Relaxed structures from a DFT study of C on Ta's site in Ta3N5 (Cmcm)

They can include metastable forms and reference structures, such as a clean host or a free molecule. Learned potentials proposed many of the starting structures, and made any amorphous part.

A periodic cell (CN50Ta29, charge -1), relaxed in r2SCAN:
80
Lattice="0 -10.2616 0 0 0 10.2984 -9.6807 -5.1308 0" pbc="T T T"
Ta -9.673 -6.657 0.518
Ta -3.869 -11.608 0.614
N 0 -7.07 0.563
Ta -5.799 -6.478 0.614
N -5.778 -12.233 0.711
Ta -7.781 -11.675 0.722
N -3.901 -7.113 0.7
Ta -1.891 -6.545 0.724
N -7.737 -7.088 0.764
N -1.935 -1.949 0.766
N -7.773 -9.767 1.22
N -3.876 -9.764 1.229
N -5.814 -4.63 1.226
N -1.909 -4.634 1.218
N 0 -9.755 1.342
C -9.679 -14.809 2.574
Ta -5.804 -13.319 2.572
N -7.619 -12.506 2.572
Ta -7.74 -8.233 2.573
Ta -3.885 -8.194 2.574
N -9.678 -7.537 2.573
N -5.817 -7.52 2.571
N -2.074 -7.366 2.572
Ta -1.949 -3.104 2.571
N -3.858 -2.404 2.571
N -9.678 -14.883 3.804
N -7.763 -9.765 3.924
N -3.868 -9.764 3.917
N -5.811 -4.63 3.921
N -1.908 -4.633 3.928
N -5.778 -12.233 4.431
Ta -7.783 -11.673 4.425
N -7.737 -7.084 4.375
N -3.902 -7.115 4.442
Ta -1.891 -6.541 4.42
N -1.938 -1.949 4.376
Ta -3.87 -11.608 4.535
Ta -5.802 -6.477 4.535
N -0.001 -7.07 4.581
Ta -9.676 -6.657 4.625
Ta -7.724 -8.936 5.769
Ta -3.891 -8.868 5.755
Ta -0.005 -8.72 5.808
Ta -1.962 -3.803 5.771
Ta -5.795 -3.739 5.753
N -7.719 -13.415 5.917
N -9.677 -8.257 5.879
N -5.829 -8.295 5.934
N -1.958 -8.289 5.919
N -3.849 -3.169 5.93
N -9.676 -5.558 6.296
N -7.7 -10.737 6.383
N -3.862 -10.732 6.37
N -5.814 -5.598 6.372
N -1.994 -5.607 6.383
N -5.775 -12.926 7.723
Ta -7.658 -12.236 7.724
Ta -3.82 -12.25 7.725
N -7.785 -7.772 7.721
N -3.899 -7.812 7.723
N -0.001 -7.822 7.722
Ta -5.839 -7.122 7.723
Ta -2.001 -7.104 7.722
Ta -9.667 -7.015 7.721
N -1.889 -2.639 7.72
N -7.684 -10.736 9.058
N -3.852 -10.732 9.072
N -9.671 -5.557 9.143
N -5.813 -5.599 9.07
N -1.992 -5.606 9.058
N -7.721 -13.417 9.529
N -5.831 -8.296 9.513
N -1.959 -8.289 9.53
N -3.85 -3.171 9.515
Ta -0.008 -8.72 9.639
N -9.679 -8.259 9.56
Ta -7.726 -8.934 9.677
Ta -3.894 -8.868 9.687
Ta -1.964 -3.804 9.676
Ta -5.798 -3.741 9.689

A periodic cell (CN50Ta29, charge +1), relaxed in r2SCAN:
80
Lattice="0 -10.2616 0 0 0 10.2984 -9.6807 -5.1308 0" pbc="T T T"
N -0.008 -6.978 0.53
Ta -1.866 -6.42 0.481
Ta -3.878 -11.644 0.606
Ta -5.797 -6.467 0.607
N -5.781 -12.255 0.699
Ta -7.785 -11.661 0.684
Ta -9.677 -6.451 0.654
N -1.932 -1.972 0.749
N -7.738 -7.011 0.812
N -3.77 -7.075 0.963
N -7.817 -9.755 1.194
N -3.906 -9.799 1.214
N -5.812 -4.636 1.222
N -1.915 -4.617 1.21
N -0.244 -9.684 1.448
Ta -5.824 -13.336 2.544
N -7.631 -12.519 2.535
Ta -7.84 -8.291 2.558
Ta -4.107 -8.281 2.559
N -5.886 -7.715 2.567
Ta -1.964 -3.12 2.567
N -3.869 -2.394 2.579
N -0.039 -2.404 2.596
C -0.349 -9.12 2.699
N -0.725 -7.814 2.899
N -0.053 -9.812 3.85
N -7.797 -9.795 3.919
N -3.838 -9.791 3.94
N -5.841 -4.636 3.921
N -1.908 -4.642 3.928
N -0.185 -7.286 4.105
N -3.83 -7.067 4.219
N -5.821 -12.215 4.418
Ta -7.767 -11.718 4.385
N -7.731 -7.08 4.362
N -1.94 -1.994 4.421
Ta -3.871 -11.638 4.522
Ta -9.655 -6.547 4.544
Ta -5.821 -6.467 4.556
Ta -1.972 -6.453 4.625
N -7.793 -13.38 5.841
Ta -7.747 -8.945 5.752
Ta -3.881 -8.928 5.771
Ta -0.016 -8.88 5.765
Ta -5.831 -3.729 5.757
Ta -1.919 -3.695 5.766
N -9.658 -8.258 5.929
N -5.802 -8.293 5.888
N -1.955 -8.276 5.926
N -3.877 -3.165 5.923
N -7.88 -10.765 6.334
N -9.665 -5.584 6.347
N -3.888 -10.744 6.383
N -5.792 -5.605 6.364
N -1.944 -5.602 6.373
N -5.835 -12.958 7.703
Ta -3.871 -12.282 7.718
Ta -7.759 -12.232 7.717
N -7.732 -7.785 7.73
N -3.883 -7.836 7.719
N -0.013 -7.837 7.733
Ta -1.946 -7.167 7.717
Ta -5.786 -7.138 7.729
N -1.904 -2.653 7.719
Ta -9.624 -7.071 7.772
N -7.659 -10.711 9.027
N -1.957 -5.562 9.033
N -3.862 -10.732 9.054
N -5.755 -5.613 9.086
N -9.637 -5.538 9.185
N -1.974 -8.255 9.524
N -3.862 -3.149 9.504
N -7.749 -13.409 9.55
N -5.787 -8.263 9.574
N -9.655 -8.218 9.564
Ta -7.724 -8.906 9.662
Ta -3.879 -8.917 9.689
Ta -5.822 -3.723 9.668
Ta -1.921 -3.676 9.669
Ta -0.025 -8.753 9.778

A periodic cell (CN50Ta29, charge +3), relaxed in r2SCAN:
80
Lattice="0 -10.2616 0 0 0 10.2984 -9.6807 -5.1308 0" pbc="T T T"
Ta -7.807 -11.615 0.482
Ta -1.87 -6.417 0.484
Ta -3.929 -11.658 0.647
N -0.011 -7.031 0.613
Ta -5.775 -6.529 0.586
Ta -9.644 -6.465 0.653
N -5.898 -12.264 0.828
N -7.727 -7.11 0.755
N -1.955 -1.922 0.76
N -3.765 -7.085 0.976
N -7.813 -9.801 1.185
N -3.939 -9.803 1.214
N -5.796 -4.699 1.209
N -1.895 -4.609 1.227
N -9.355 -14.839 1.431
Ta -7.849 -8.335 2.547
N -5.909 -7.744 2.541
Ta -5.918 -3.211 2.544
C -8.923 -14.3 2.637
Ta -4.121 -8.296 2.569
Ta -2.011 -3.082 2.558
N -3.909 -2.453 2.567
N -0.029 -2.357 2.585
N -7.96 -13.312 2.69
N -0.918 -7.278 3.08
N -9.419 -14.825 3.844
N -7.934 -9.824 3.909
N -3.821 -9.786 3.937
N -5.757 -4.678 3.949
N -0.198 -6.846 3.987
N -2.047 -4.561 3.957
N -5.883 -12.183 4.267
N -3.921 -7.106 4.265
N -7.748 -7.15 4.36
N -1.95 -1.911 4.382
Ta -7.751 -11.674 4.504
Ta -3.898 -11.634 4.495
Ta -9.666 -6.536 4.464
Ta -5.855 -6.507 4.577
Ta -2.13 -6.343 4.628
N -7.805 -13.379 5.836
Ta -7.774 -8.884 5.77
Ta -3.87 -8.919 5.765
Ta -0.03 -8.947 5.809
N -1.913 -8.216 5.836
Ta -5.836 -3.765 5.759
Ta -1.955 -3.653 5.802
N -5.817 -8.305 5.898
N -3.915 -3.119 5.887
N -0.005 -3.04 5.898
N -7.764 -10.766 6.314
N -3.918 -10.738 6.371
N -5.866 -5.613 6.38
N -1.941 -5.52 6.436
N -0.054 -0.446 6.372
N -5.838 -12.985 7.694
Ta -7.762 -12.281 7.673
Ta -3.917 -12.26 7.722
N -0.01 -7.852 7.708
N -7.759 -7.835 7.723
N -3.854 -7.821 7.688
Ta -5.773 -7.165 7.727
Ta -1.927 -7.129 7.703
N -1.945 -2.654 7.738
Ta -0.004 -1.953 7.787
N -7.732 -10.721 9.018
N -3.896 -10.745 9.07
N -5.756 -5.633 9.072
N -1.95 -5.551 9.056
N -0.064 -0.42 9.178
N -7.743 -13.42 9.486
N -5.774 -8.285 9.543
N -1.947 -8.259 9.526
N -3.908 -3.132 9.547
N -9.679 -8.214 9.571
Ta -7.737 -8.852 9.654
Ta -3.844 -8.934 9.69
Ta -5.825 -3.771 9.679
Ta -1.952 -3.663 9.702
Ta -9.663 -13.911 9.794

A periodic cell (CN50Ta29, charge +3, atomic moments summing to 1.3 μB), relaxed in r2SCAN:
80
Lattice="0 -10.2616 0 0 0 10.2984 -9.6807 -5.1308 0" pbc="T T T"
Ta -7.793 -11.617 0.474
Ta -1.838 -6.43 0.547
N -9.668 -12.183 0.633
Ta -3.919 -11.665 0.649
Ta -9.645 -6.49 0.647
Ta -5.769 -6.529 0.59
N -5.893 -12.263 0.826
N -7.718 -7.111 0.756
N -1.952 -1.92 0.762
N -3.754 -7.09 0.988
N -7.828 -9.802 1.181
N -3.949 -9.807 1.221
N -5.784 -4.698 1.209
N -1.901 -4.6 1.231
N -9.341 -14.859 1.422
Ta -5.915 -3.208 2.549
C -8.906 -14.338 2.625
Ta -7.838 -8.34 2.551
Ta -4.127 -8.307 2.563
N -5.904 -7.74 2.55
Ta -2.006 -3.086 2.576
N -3.91 -2.444 2.575
N -0.028 -2.368 2.587
N -7.955 -13.342 2.68
N -1.032 -7.181 3.006
N -9.421 -14.837 3.825
N -7.806 -9.806 3.914
N -0.17 -6.839 3.851
N -5.761 -4.674 3.949
N -3.825 -9.771 3.954
N -2.024 -4.559 3.969
N -5.92 -12.18 4.266
N -3.911 -7.063 4.258
N -7.752 -7.13 4.366
N -1.961 -1.909 4.391
Ta -7.83 -11.695 4.473
Ta -3.923 -11.633 4.491
Ta -9.667 -6.53 4.471
Ta -5.861 -6.496 4.585
Ta -2.153 -6.349 4.671
Ta -7.772 -8.901 5.75
N -7.798 -13.394 5.848
Ta -3.869 -8.923 5.784
Ta -0.026 -8.933 5.791
N -1.904 -8.188 5.821
Ta -5.84 -3.755 5.758
Ta -1.96 -3.636 5.793
N -5.81 -8.308 5.902
N -3.922 -3.097 5.882
N -0.002 -3.056 5.898
N -7.896 -10.784 6.292
N -3.925 -10.733 6.381
N -5.853 -5.609 6.385
N -2.015 -5.517 6.449
N -0.074 -0.444 6.354
N -5.836 -12.973 7.697
Ta -7.769 -12.286 7.669
Ta -3.912 -12.258 7.726
N -0.015 -7.87 7.712
N -7.752 -7.821 7.729
N -3.844 -7.83 7.701
Ta -5.775 -7.164 7.73
Ta -1.927 -7.129 7.738
N -1.943 -2.65 7.735
Ta -0.001 -1.951 7.779
N -7.713 -10.72 9.009
N -3.883 -10.744 9.076
N -5.751 -5.633 9.076
N -1.909 -5.569 9.085
N -0.051 -0.425 9.173
N -7.737 -13.421 9.479
N -5.766 -8.285 9.547
N -3.901 -3.137 9.549
N -1.937 -8.262 9.551
N -9.676 -8.215 9.567
Ta -3.838 -8.934 9.697
Ta -7.73 -8.849 9.652
Ta -5.821 -3.77 9.678
Ta -1.947 -3.68 9.707
Ta -9.654 -13.927 9.791

A periodic cell (CN50Ta29, charge +2, atomic moments summing to 0.7 μB), relaxed in r2SCAN:
80
Lattice="0 -10.2616 0 0 0 10.2984 -9.6807 -5.1308 0" pbc="T T T"
Ta -1.889 -6.412 0.473
Ta -3.888 -11.642 0.605
N -0.041 -7.015 0.634
Ta -9.667 -6.486 0.641
Ta -5.799 -6.461 0.6
N -5.794 -12.249 0.7
Ta -7.799 -11.669 0.699
N -1.935 -1.967 0.745
N -7.737 -7.025 0.805
N -3.779 -7.068 0.961
N -7.826 -9.761 1.197
N -3.906 -9.794 1.211
N -5.821 -4.634 1.222
N -1.933 -4.612 1.209
N -0.192 -9.701 1.454
Ta -5.823 -13.34 2.542
N -7.632 -12.531 2.546
Ta -7.836 -8.3 2.559
Ta -4.115 -8.282 2.555
N -5.892 -7.715 2.563
Ta -1.975 -3.11 2.562
N -3.874 -2.384 2.577
N -0.04 -2.394 2.602
C -0.278 -9.172 2.69
N -0.741 -7.837 2.926
N -7.798 -9.79 3.926
N -3.826 -9.775 3.942
N -0.048 -9.807 3.857
N -5.838 -4.627 3.926
N -1.898 -4.618 3.932
N -0.217 -7.227 4.006
N -3.842 -7.049 4.211
N -5.817 -12.198 4.423
Ta -7.736 -11.715 4.383
N -7.735 -7.08 4.362
N -1.944 -1.984 4.421
Ta -3.87 -11.624 4.523
Ta -9.658 -6.59 4.544
Ta -5.828 -6.462 4.556
Ta -2.015 -6.413 4.626
N -7.806 -13.376 5.819
Ta -7.743 -8.941 5.76
Ta -3.876 -8.919 5.777
Ta -0.015 -8.901 5.798
Ta -5.838 -3.73 5.761
Ta -1.937 -3.674 5.786
N -5.8 -8.29 5.883
N -9.661 -8.238 5.932
N -1.932 -8.244 5.892
N -3.888 -3.148 5.923
N -7.884 -10.762 6.338
N -3.879 -10.732 6.384
N -9.653 -5.579 6.36
N -5.803 -5.601 6.365
N -1.992 -5.58 6.377
N -5.85 -12.951 7.706
Ta -3.884 -12.275 7.722
Ta -7.767 -12.22 7.718
N -0.014 -7.851 7.733
N -7.733 -7.789 7.731
N -3.875 -7.829 7.706
Ta -1.948 -7.155 7.712
Ta -5.787 -7.137 7.728
N -1.909 -2.648 7.722
Ta -9.624 -7.076 7.78
N -7.688 -10.719 9.041
N -1.931 -5.556 9.027
N -3.869 -10.73 9.053
N -5.763 -5.609 9.082
N -9.657 -5.535 9.189
N -1.974 -8.247 9.517
N -3.874 -3.148 9.503
N -7.768 -13.401 9.565
N -5.785 -8.265 9.567
N -9.657 -8.217 9.567
Ta -7.722 -8.909 9.665
Ta -3.878 -8.917 9.687
Ta -5.833 -3.72 9.668
Ta -1.933 -3.669 9.671
Ta -0.027 -8.756 9.774

A periodic cell (CN50Ta29, charge -1), relaxed in r2SCAN:
80
Lattice="0 -10.2616 0 0 0 10.2984 -9.6807 -5.1308 0" pbc="T T T"
Ta -7.735 -11.653 0.627
Ta -3.884 -11.625 0.597
Ta -5.831 -6.502 0.612
Ta -1.962 -6.485 0.612
Ta -0.029 -1.343 0.628
N -5.807 -12.237 0.756
N -7.781 -7.097 0.755
N -3.898 -7.089 0.757
N -0.015 -7.096 0.808
N -1.955 -1.962 0.76
N -7.763 -9.785 1.214
N -3.899 -9.787 1.222
N -5.81 -4.649 1.207
N -1.929 -4.626 1.22
N -0.042 -9.794 1.336
N -5.832 -7.574 2.539
N -7.727 -12.699 2.554
Ta -7.75 -8.255 2.551
Ta -3.895 -8.255 2.568
Ta -0.018 -8.223 2.635
N -1.964 -7.613 2.577
Ta -5.826 -3.138 2.595
Ta -1.987 -3.13 2.587
N -3.895 -2.438 2.585
N -0.017 -2.416 2.585
N -7.728 -9.793 3.91
N -3.925 -9.783 3.918
N -5.842 -4.675 3.912
N -2 -4.62 3.952
N -9.363 -14.792 4.248
N -0.016 -6.936 4.232
N -5.847 -12.284 4.436
N -7.731 -7.168 4.361
N -3.899 -7.104 4.354
N -1.946 -1.876 4.373
Ta -7.805 -11.624 4.484
Ta -3.908 -11.614 4.538
Ta -9.673 -6.557 4.471
Ta -5.805 -6.521 4.522
Ta -1.902 -6.559 4.596
C -8.862 -14.682 5.535
Ta -7.742 -8.897 5.773
Ta -3.844 -8.849 5.773
Ta -5.845 -3.783 5.789
Ta -1.946 -3.75 5.756
N -7.928 -13.721 5.89
N -5.828 -8.311 5.909
N -9.678 -8.155 5.854
N -2.003 -8.17 5.919
N -3.877 -3.193 5.917
N -7.794 -10.808 6.342
N -9.258 -5.489 6.298
N -3.868 -10.738 6.366
N -5.787 -5.64 6.36
N -1.851 -5.56 6.414
N -5.865 -12.985 7.661
Ta -7.837 -12.284 7.745
Ta -3.868 -12.267 7.695
N -7.763 -7.856 7.708
Ta -5.811 -7.163 7.728
Ta -1.898 -7.178 7.662
Ta -9.632 -6.994 7.702
N -1.913 -2.571 7.701
N -3.916 -7.856 7.753
N -0.021 -7.692 7.945
N -7.772 -10.757 9.07
N -3.92 -10.739 9.065
N -5.836 -5.617 9.057
N -1.979 -5.602 9.091
N -0.031 -0.423 9.098
N -5.854 -8.293 9.55
N -3.88 -3.158 9.496
N -0.012 -3.108 9.482
N -7.741 -13.426 9.584
N -1.981 -8.292 9.57
Ta -7.79 -8.898 9.67
Ta -3.908 -8.883 9.67
Ta -0.047 -8.812 9.708
Ta -5.823 -3.762 9.66
Ta -1.94 -3.749 9.653

A periodic cell (CN50Ta29, charge +1), relaxed in r2SCAN:
80
Lattice="0 -10.2616 0 0 0 10.2984 -9.6807 -5.1308 0" pbc="T T T"
Ta -7.689 -11.642 0.603
Ta -3.87 -11.626 0.608
Ta -5.83 -6.505 0.617
Ta -2 -6.476 0.58
N -3.902 -7.097 0.746
N -0.015 -7.072 0.721
Ta -0.019 -1.357 0.673
N -5.793 -12.242 0.751
N -7.779 -7.104 0.766
N -1.941 -1.963 0.77
N -7.729 -9.792 1.216
N -3.877 -9.788 1.224
N -5.82 -4.654 1.211
N -1.959 -4.633 1.21
N -0.02 -9.786 1.329
Ta -0.036 -8.162 2.397
N -7.743 -12.676 2.531
Ta -7.746 -8.265 2.536
N -5.817 -7.601 2.542
Ta -3.892 -8.261 2.552
N -1.951 -7.533 2.563
Ta -5.838 -3.143 2.574
Ta -1.98 -3.132 2.568
N -3.897 -2.464 2.588
N -0.013 -2.399 2.59
N -7.855 -9.828 3.918
N -3.9 -9.786 3.916
N -5.89 -4.673 3.926
N -1.871 -4.668 3.933
N -7.71 -7.185 4.346
N -9.646 -12.482 4.408
N -5.851 -12.279 4.426
N -3.884 -7.098 4.357
N -1.958 -1.927 4.382
N -9.65 -13.909 4.51
Ta -7.741 -11.648 4.511
Ta -3.892 -11.621 4.522
Ta -5.811 -6.524 4.524
Ta -9.658 -6.743 4.619
Ta -1.96 -6.593 4.589
C -8.91 -14.406 5.538
Ta -1.986 -3.795 5.731
Ta -7.694 -8.932 5.783
Ta -3.849 -8.884 5.777
Ta -5.822 -3.808 5.795
N -5.821 -8.319 5.903
N -2.037 -8.184 5.941
N -3.878 -3.215 5.909
N -0.001 -3.072 5.892
N -7.864 -13.632 6.001
N -9.267 -5.38 5.952
N -7.713 -10.802 6.355
N -3.876 -10.764 6.36
N -5.768 -5.656 6.36
N -1.905 -5.59 6.401
N -5.832 -12.987 7.68
Ta -7.799 -12.299 7.741
Ta -3.877 -12.271 7.705
N -7.764 -7.871 7.706
Ta -5.809 -7.172 7.737
Ta -1.926 -7.19 7.654
N -1.919 -2.614 7.706
N -3.926 -7.868 7.765
N -0.016 -7.689 7.919
Ta -9.669 -7.117 7.852
N -3.902 -10.754 9.071
N -7.75 -10.748 9.063
N -5.841 -5.632 9.062
N -2.002 -5.597 9.067
N -0.006 -0.445 9.058
N -3.882 -3.164 9.514
N -0.01 -3.119 9.505
N -7.732 -13.429 9.568
Ta -0.039 -8.809 9.596
N -5.845 -8.301 9.56
N -1.976 -8.305 9.559
Ta -7.743 -8.913 9.666
Ta -3.899 -8.896 9.658
Ta -5.819 -3.778 9.653
Ta -1.981 -3.765 9.65

A periodic cell (CN50Ta29, charge +3), relaxed in r2SCAN:
80
Lattice="0 -10.2616 0 0 0 10.2984 -9.6807 -5.1308 0" pbc="T T T"
Ta -7.754 -11.666 0.6
Ta -3.896 -11.659 0.614
Ta -5.787 -6.536 0.604
N -5.833 -12.279 0.733
Ta -9.672 -6.578 0.654
Ta -1.931 -6.533 0.656
N -7.733 -7.15 0.753
N 0.001 -7.195 0.773
N -3.85 -7.134 0.774
N -1.946 -2.024 0.766
N -7.685 -9.825 1.217
N -3.832 -9.816 1.232
N -5.875 -4.679 1.2
N -0.019 -9.853 1.257
N -2.026 -4.68 1.26
Ta -9.662 -13.437 2.565
N -7.766 -12.689 2.574
Ta -7.661 -8.275 2.56
Ta -3.825 -8.276 2.596
N -5.755 -7.619 2.586
N -1.875 -7.567 2.611
N -9.664 -7.515 2.582
Ta -5.846 -3.155 2.568
Ta -1.99 -3.161 2.594
N -3.901 -2.498 2.586
N -7.819 -9.766 3.918
N -3.855 -9.79 3.943
N -5.8 -4.682 3.904
N -1.707 -4.654 3.958
N -9.427 -14.818 4.273
N -7.696 -7.1 4.348
Ta -9.631 -6.527 4.347
N -1.937 -1.922 4.349
N -5.833 -12.25 4.401
N -3.784 -7.127 4.44
N -9.62 -12.483 4.528
Ta -7.716 -11.599 4.509
Ta -3.876 -11.649 4.514
Ta -5.749 -6.526 4.543
Ta -1.87 -6.529 4.589
C -9.247 -13.768 5.25
Ta -5.876 -3.795 5.733
N -7.907 -13.526 5.811
Ta -3.818 -8.941 5.798
Ta -7.739 -8.843 5.774
Ta -1.935 -3.708 5.762
N -5.798 -8.334 5.9
N -9.664 -7.925 5.893
N -3.872 -3.193 5.877
N -1.798 -8.334 6.002
N -7.782 -10.733 6.349
N -3.851 -10.773 6.381
N -0.517 -8.832 6.388
N -5.809 -5.641 6.364
N -1.999 -5.564 6.387
N -0.105 -7.97 7.509
N -5.893 -12.966 7.612
Ta -7.806 -12.329 7.644
Ta -3.907 -12.327 7.7
N -7.74 -7.885 7.748
N -3.864 -7.815 7.7
Ta -5.801 -7.172 7.721
N -1.956 -2.717 7.743
Ta -2.001 -7.077 7.756
Ta -0.014 -2.144 7.934
N -7.83 -10.797 9.046
N -0.01 -0.534 9.013
N -3.876 -10.792 9.082
N -5.832 -5.655 9.07
N -1.867 -5.62 9.121
N -7.817 -13.449 9.457
N -5.774 -8.345 9.531
N -1.922 -8.297 9.532
N -3.939 -3.222 9.495
N -0.008 -3.233 9.56
Ta -7.683 -8.97 9.666
Ta -3.848 -8.941 9.693
Ta -0.038 -8.936 9.706
Ta -5.882 -3.8 9.675
Ta -2.03 -3.786 9.726

A periodic cell (CN50Ta29, charge +2, atomic moments summing to 0.7 μB), relaxed in r2SCAN:
80
Lattice="0 -10.2616 0 0 0 10.2984 -9.6807 -5.1308 0" pbc="T T T"
Ta -7.681 -11.644 0.612
Ta -3.87 -11.631 0.613
Ta -5.834 -6.506 0.618
Ta -2.018 -6.478 0.56
N -3.907 -7.105 0.745
N -0.021 -7.064 0.692
Ta -0.021 -1.361 0.68
N -5.795 -12.241 0.764
N -7.782 -7.112 0.766
N -1.94 -1.971 0.776
N -7.728 -9.797 1.224
N -3.871 -9.79 1.221
N -5.821 -4.656 1.214
N -1.971 -4.644 1.212
N -0.025 -9.779 1.315
Ta -0.046 -8.137 2.337
N -7.759 -12.691 2.548
Ta -7.746 -8.27 2.546
Ta -3.901 -8.268 2.547
N -5.824 -7.597 2.55
N -1.955 -7.543 2.566
Ta -5.832 -3.147 2.57
Ta -1.984 -3.141 2.564
N -3.896 -2.47 2.591
N -0.015 -2.398 2.602
N -7.838 -9.82 3.923
N -3.907 -9.78 3.918
N -5.886 -4.669 3.932
N -1.869 -4.674 3.939
N -9.641 -12.473 4.409
N -5.84 -12.266 4.424
N -7.725 -7.171 4.357
N -3.893 -7.083 4.351
N -1.955 -1.925 4.378
N -9.656 -13.828 4.529
Ta -7.703 -11.636 4.527
Ta -3.885 -11.615 4.521
Ta -5.822 -6.523 4.522
Ta -9.673 -6.747 4.609
Ta -2 -6.587 4.566
C -8.881 -14.375 5.563
Ta -1.978 -3.802 5.745
Ta -7.699 -8.921 5.787
Ta -3.856 -8.894 5.785
Ta -5.784 -3.815 5.799
N -5.825 -8.308 5.898
N -2.027 -8.201 5.92
N -9.278 -5.322 5.915
N -3.868 -3.211 5.905
N -0.005 -3.064 5.902
N -7.841 -13.607 5.956
N -7.712 -10.796 6.359
N -3.866 -10.766 6.363
N -5.764 -5.653 6.366
N -1.917 -5.602 6.394
Ta -1.921 -7.202 7.639
N -5.833 -12.991 7.679
Ta -3.881 -12.272 7.715
N -7.76 -7.877 7.716
Ta -5.805 -7.176 7.735
N -1.927 -2.639 7.716
Ta -7.79 -12.275 7.768
N -3.921 -7.876 7.753
N -0.002 -7.693 7.9
Ta -9.676 -7.168 7.889
N -3.903 -10.76 9.073
N -7.731 -10.747 9.07
N -5.848 -5.637 9.065
N -2.018 -5.604 9.057
N -0.008 -0.468 9.056
N -1.969 -8.311 9.545
N -3.891 -3.164 9.523
N -0.014 -3.143 9.524
N -7.732 -13.429 9.572
Ta -0.035 -8.823 9.572
N -5.838 -8.302 9.56
Ta -7.729 -8.908 9.681
Ta -3.892 -8.901 9.656
Ta -5.823 -3.788 9.654
Ta -1.997 -3.778 9.654

A periodic cell (CN100Ta59, charge -1), relaxed in r2SCAN:
160
Lattice="5.8084 -5.1308 10.2984 5.8084 -5.1308 -10.2984 13.553 5.1308 0" pbc="T T T"
Ta 15.476 -1.355 -9.675
N 13.549 -1.967 -9.522
N 5.788 -4.659 -8.971
Ta 9.689 -3.12 -7.702
Ta 13.545 -3.103 -7.706
N 11.615 -2.405 -7.708
N 15.48 -2.428 -7.708
N 9.687 -4.666 -6.374
N 13.553 -4.636 -6.361
N 15.455 0.504 -6.377
N 6.145 -4.518 -6.058
N 9.662 -2.016 -5.855
N 13.547 -1.957 -5.89
N 21.342 -1.998 -5.937
N 17.438 -1.887 -5.925
Ta 9.711 -6.507 -5.771
Ta 7.703 -1.361 -5.807
Ta 11.594 -1.371 -5.759
Ta 19.394 -1.412 -5.828
Ta 15.48 -1.324 -5.753
C 6.646 -4.404 -4.77
Ta 9.662 -3.778 -4.502
Ta 13.558 -3.749 -4.513
Ta 17.443 -3.719 -4.506
Ta 15.516 1.431 -4.517
N 7.575 -3.439 -4.417
N 11.615 -3.183 -4.384
N 15.514 -3.153 -4.385
N 3.814 -3.051 -4.377
N 19.385 -3.006 -4.441
N 13.536 1.996 -4.372
N 6.251 -5.474 -4.008
N 7.738 -0.548 -3.95
N 9.723 -5.634 -3.922
N 13.561 -5.603 -3.908
N 11.61 -0.484 -3.918
N 15.509 -0.455 -3.924
Ta 9.709 -7.148 -2.552
Ta 13.565 -7.143 -2.554
N 9.651 -2.733 -2.623
N 13.556 -2.678 -2.581
N 21.314 -2.683 -2.578
N 17.475 -2.594 -2.598
Ta 3.903 -2.046 -2.638
Ta 11.602 -2.026 -2.583
Ta 15.514 -1.978 -2.585
Ta 19.441 -1.847 -2.596
N 11.604 2.432 -2.559
Ta 13.552 3.118 -2.554
N 11.626 -7.846 -2.539
Ta 7.667 -2.019 -2.545
N 15.451 2.42 -2.537
N 5.803 -2.535 -2.382
N 9.696 -5.625 -1.206
N 13.554 -5.601 -1.213
N 17.451 -5.587 -1.226
N 21.293 -5.601 -1.22
N 3.829 -0.466 -1.208
N 7.75 -0.486 -1.216
N 11.597 -0.478 -1.222
N 15.468 -0.465 -1.222
N 19.322 -0.418 -1.228
N 11.616 -3.151 -0.773
N 15.508 -3.155 -0.786
N 19.378 -3.093 -0.817
N 9.684 -8.295 -0.731
N 13.553 -8.277 -0.731
N 3.845 -3.152 -0.739
N 7.77 -3.162 -0.727
N 9.671 1.984 -0.745
N 13.529 1.987 -0.726
Ta 11.619 -8.884 -0.551
Ta 9.683 -3.768 -0.609
Ta 5.789 -3.678 -0.629
Ta 13.563 -3.743 -0.625
Ta 17.455 -3.722 -0.638
Ta 21.288 -3.743 -0.615
Ta 7.741 1.362 -0.602
Ta 11.605 1.371 -0.611
Ta 15.477 1.391 -0.62
Ta 13.569 -6.491 0.632
Ta 17.426 -6.475 0.615
Ta 3.869 -1.351 0.601
Ta 7.763 -1.373 0.639
Ta 11.612 -1.362 0.622
Ta 15.489 -1.357 0.611
Ta 19.36 -1.333 0.619
Ta 13.547 3.772 0.646
Ta 9.683 -6.503 0.654
N 17.426 -1.951 0.747
N 11.628 -7.101 0.817
N 15.503 -7.075 0.772
N 5.815 -1.95 0.769
N 9.694 -1.975 0.771
N 13.553 -1.966 0.753
N 21.291 -1.949 0.764
N 11.605 3.176 0.784
N 15.486 3.171 0.781
N 5.831 -4.633 1.243
N 9.704 -4.647 1.236
N 13.558 -4.631 1.226
N 17.454 -4.615 1.209
N 21.256 -4.633 1.221
N 3.895 0.496 1.237
N 7.751 0.487 1.239
N 11.605 0.49 1.24
N 15.487 0.482 1.232
N 9.667 -7.612 2.58
N 13.591 -7.557 2.567
Ta 5.824 -3.122 2.576
Ta 9.688 -3.128 2.611
Ta 13.555 -3.104 2.575
Ta 17.42 -3.101 2.573
Ta 21.28 -3.096 2.585
N 3.896 -2.452 2.57
N 7.762 -2.42 2.585
N 11.625 -2.413 2.588
N 15.487 -2.413 2.573
N 19.337 -2.395 2.567
Ta 11.593 2.032 2.578
Ta 15.525 2.012 2.568
N 13.563 2.711 2.596
Ta 11.632 -8.206 2.651
N 5.808 -4.644 3.948
N 13.583 -4.645 3.923
N 17.401 -4.646 3.926
N 11.642 0.52 3.948
N 15.489 0.479 3.932
N 9.633 -4.636 3.952
N 11.615 -6.927 4.236
N 5.828 -1.969 4.399
N 13.556 -1.991 4.408
N 17.413 -1.97 4.4
N 21.274 -1.956 4.369
N 9.697 -1.932 4.401
Ta 7.755 -1.355 4.548
Ta 15.485 -1.362 4.545
Ta 19.356 -1.37 4.549
Ta 11.629 -1.344 4.545
Ta 9.714 -6.562 4.606
Ta 5.827 -3.766 5.784
Ta 9.688 -3.765 5.753
Ta 13.556 -3.779 5.782
Ta 17.424 -3.757 5.772
Ta 15.512 1.39 5.772
N 3.884 -3.181 5.924
N 15.483 -3.163 5.927
N 7.756 -3.149 5.932
N 11.626 -3.137 5.921
N 9.738 -5.581 6.412
N 15.454 -0.467 6.385
N 19.374 -0.475 6.403
N 11.674 -0.441 6.389
N 9.688 -2.662 7.744
N 13.554 -2.719 7.729
Ta 11.625 -2.004 7.736
Ta 15.485 -2.012 7.736
N 19.367 -0.466 9.119
N 11.623 -3.14 9.545
Ta 9.683 -3.763 9.685
